Relaxed structures: ScGa2AlN4

A uniaxial stress strained ScGa2AlN4 along [010]. Positive strain is tensile. Indices refer to the conventional cell of the ordered crystal (Pm). The atoms and the rest of the lattice relaxed, so that the only stress is the imposed one.

ScGa2AlN4 (Pm), relaxed in PBE (VASP):
{"group": "Pm", "cell": {"a": 5.251, "b": 3.268, "c": 5.677, "beta": 90.39}, "sites": [["Al", "1b", 0.0013, 0.5, 0.1627], ["Ga", "1a", 0.998, 0, 0.6711], ["Ga", "1b", 0.4967, 0.5, 0.8362], ["N", "1a", 0.3736, 0, 0.6803], ["N", "1a", 0.901, 0, 0.325], ["N", "1b", 0.3608, 0.5, 0.1528], ["N", "1b", 0.8758, 0.5, 0.8406], ["Sc", "1a", 0.4929, 0, 0.3313]]}

ScGa2AlN4 (Pm), -2% uniaxial strain along [010], relaxed in PBE (VASP):
{"group": "Pm", "cell": {"a": 5.276, "b": 3.203, "c": 5.709, "beta": 90.43}, "sites": [["Al", "1b", 0.0021, 0.5, 0.1623], ["Ga", "1a", 0.9986, 0, 0.6706], ["Ga", "1b", 0.4973, 0.5, 0.8369], ["N", "1a", 0.3722, 0, 0.6778], ["N", "1a", 0.9004, 0, 0.327], ["N", "1b", 0.3598, 0.5, 0.1504], ["N", "1b", 0.8747, 0.5, 0.8426], ["Sc", "1a", 0.4949, 0, 0.3325]]}

ScGa2AlN4 (Pm), -1% uniaxial strain along [010], relaxed in PBE (VASP):
{"group": "Pm", "cell": {"a": 5.264, "b": 3.235, "c": 5.693, "beta": 90.41}, "sites": [["Al", "1b", 0.0017, 0.5, 0.1625], ["Ga", "1a", 0.9983, 0, 0.6709], ["Ga", "1b", 0.497, 0.5, 0.8365], ["N", "1a", 0.3729, 0, 0.6791], ["N", "1a", 0.9007, 0, 0.326], ["N", "1b", 0.3603, 0.5, 0.1516], ["N", "1b", 0.8752, 0.5, 0.8416], ["Sc", "1a", 0.4939, 0, 0.3319]]}

ScGa2AlN4 (Pm), +1% uniaxial strain along [010], relaxed in PBE (VASP):
{"group": "Pm", "cell": {"a": 5.239, "b": 3.301, "c": 5.66, "beta": 90.36}, "sites": [["Al", "1b", 0.0009, 0.5, 0.1629], ["Ga", "1a", 0.9976, 0, 0.6713], ["Ga", "1b", 0.4964, 0.5, 0.8359], ["N", "1a", 0.3744, 0, 0.6815], ["N", "1a", 0.9013, 0, 0.324], ["N", "1b", 0.3613, 0.5, 0.154], ["N", "1b", 0.8763, 0.5, 0.8396], ["Sc", "1a", 0.4919, 0, 0.3307]]}

ScGa2AlN4 (Pm), +2% uniaxial strain along [010], relaxed in PBE (VASP):
{"group": "Pm", "cell": {"a": 5.226, "b": 3.333, "c": 5.643, "beta": 90.34}, "sites": [["Al", "1b", 0.0005, 0.5, 0.1631], ["Ga", "1a", 0.9973, 0, 0.6715], ["Ga", "1b", 0.4961, 0.5, 0.8357], ["N", "1a", 0.3751, 0, 0.6828], ["N", "1a", 0.9016, 0, 0.323], ["N", "1b", 0.3618, 0.5, 0.1553], ["N", "1b", 0.8768, 0.5, 0.8386], ["Sc", "1a", 0.4908, 0, 0.33]]}

ScGa2AlN4 (Pm), +2% uniaxial strain along [010], other dimensions held, relaxed in PBE (VASP):
{"group": "Pm", "cell": {"a": 5.251, "b": 3.333, "c": 5.677, "beta": 90.39}, "sites": [["Al", "1b", 0.0009, 0.5, 0.1629], ["Ga", "1a", 0.9976, 0, 0.6714], ["Ga", "1b", 0.4961, 0.5, 0.836], ["N", "1a", 0.3749, 0, 0.682], ["N", "1a", 0.9013, 0, 0.3233], ["N", "1b", 0.3617, 0.5, 0.1549], ["N", "1b", 0.8765, 0.5, 0.8392], ["Sc", "1a", 0.4911, 0, 0.3303]]}
